Relaxed structures: Sc3InN4

The Sc and In atoms of Sc3InN4 were arranged in different patterns on the sites that they share. All patterns used one cell of 16 atoms with 8 of these sites, and the atoms and the lattice relaxed.

Sc3InN4 (C2/c), relaxed in PBE (VASP):
{"group": "C2/c", "cell": {"a": 6.457, "b": 12.934, "c": 5.581, "beta": 125.12}, "sites": [["In", "4e", 0, 0.3147, 0.75], ["N", "8f", 0.2443, 0.0581, 0.2515], ["N", "8f", 0.2479, 0.185, 0.736], ["Sc", "4e", 0, 0.0616, 0.75], ["Sc", "4e", 0, 0.1871, 0.25], ["Sc", "4e", 0, 0.4377, 0.25]]}
